K2CoTe2O6 (C2/m)

The starting structure is that of Rb2CdSe2O6 (R-3m), with Cd replaced by Co, Rb replaced by K, and Se replaced by Te.

VASP relaxed the atoms and the lattice in PBE+U, with PBE PAW potentials (O, K_sv, Co, Te), a 520 eV cutoff, Gaussian smearing of 0.05 eV, U = 3.32 eV on Co d and 4×3×3 k-points along the computed cell's own vectors. r2SCAN was run once at that geometry, with no U, from the same starting spins. The spins are collinear and spin–orbit coupling is left out, so no moment has an orbital part. An atom's moment is the part within a sphere round it, so the atoms' moments needn't add up to the cell's. In a test, such moments on V to Ni lay typically 0.2 to 0.4 μB from measured ordered moments. In a test, a search of spin orders like the one below ended with antiparallel spins for three in four known antiferromagnets, and with parallel ones for seven in eight ferromagnets.

Computing times, on virtual CPUs of a shared Intel Xeon server
Method | k-points | Work | Runs | Total CPU time
PBE+U (VASP) | 4×3×3 | 1 cell of 22 atoms, relaxed | 8 | 3.2 h
r2SCAN (VASP) | 4×3×3 | 1 cell of 22 atoms, fixed geometry | 1 | 57 min
A total includes any relaxation, mostly from another method's geometry, and further runs for band edges, spin states, other properties or references, whose cells and meshes can differ.

The PBE+U formation energy is against the pure elements, each relaxed by the same method but with no U on Co. It includes the fitted corrections of Wang et al. (2021) that the Materials Project uses: −0.687 eV for each O and −1.638 eV for each Co. In a test on known compounds, such values lay typically 0.05 eV per atom from measured enthalpies, and over 0.18 in one case of ten. It doesn't show whether the crystal is stable against other compounds.

The crystal is monoclinic (C2/m). Its 22-atom cell in JSON:
{"lattice_angstrom": [[5.8337, 0.0, 0.0], [0.0, 3.3566, -6.3622], [0.0, 6.86, 6.4403]], "species": ["O", "O", "O", "O", "O", "O", "O", "O", "O", "O", "O", "O", "K", "K", "K", "K", "Co", "Co", "Te", "Te", "Te", "Te"], "fractional": [[0.7521, 0.225, 0.0103], [0.5, 0.4793, 0.2584], [0.2479, 0.225, 0.0103], [0.2479, 0.775, 0.9897], [0.7521, 0.775, 0.9897], [0.5, 0.5207, 0.7416], [0.2521, 0.725, 0.5103], [0.0, 0.9793, 0.7584], [0.7479, 0.725, 0.5103], [0.7479, 0.275, 0.4897], [0.2521, 0.275, 0.4897], [0.0, 0.0207, 0.2416], [0.0, 0.3694, 0.818], [0.0, 0.6306, 0.182], [0.5, 0.8694, 0.318], [0.5, 0.1306, 0.682], [0.0, 0.0, 0.0], [0.5, 0.5, 0.5], [0.5, 0.2236, 0.1373], [0.5, 0.7764, 0.8627], [0.0, 0.7236, 0.6373], [0.0, 0.2764, 0.3627]]}

Spin moments in μB, in the same order of atoms:
PBE+U: 0.03 −0.02 0.03 0.03 0.03 −0.02 −0.03 0.02 −0.03 −0.03 −0.03 0.02 0.00 0.00 0.00 0.00 2.74 −2.74 0.00 0.00 0.00 0.00
r2SCAN: 0.04 −0.02 0.04 0.04 0.04 −0.02 −0.04 0.02 −0.04 −0.04 −0.04 0.02 0.00 0.00 0.00 0.00 2.70 −2.70 0.00 0.00 0.00 0.00

Property | Method and value
Net spin moment of the 22-atom cell | PBE+U gives 0.00 μB, r2SCAN gives 0.00 μB
Formation energy | PBE+U gives −1.648 eV/atom
Volume | PBE+U gives 17.31 Å³ per atom

In PBE+U the state given has antiparallel spins that cancel, and a gap at the computed k-points. Its spins started with sizes of 4 μB on Co. The cell was doubled to hold this order. The crystal was first relaxed from a start with parallel spins, and two other patterns of signs were then tried at that geometry. The lower lay 13 meV per atom of Co below the first state, so it was relaxed in its turn and is the one given. The first had parallel spins, with a net moment of 6.00 μB for this cell. An order that wasn't tried may lie lower. The relaxation kept the symmetry of the atoms and their starting spins. Any distortions of under 0.02 Å were then averaged out. The crystal started in the space group R-3m and ended in C2/m. That change may belong to this one state at 0 K, and need not be seen in a sample.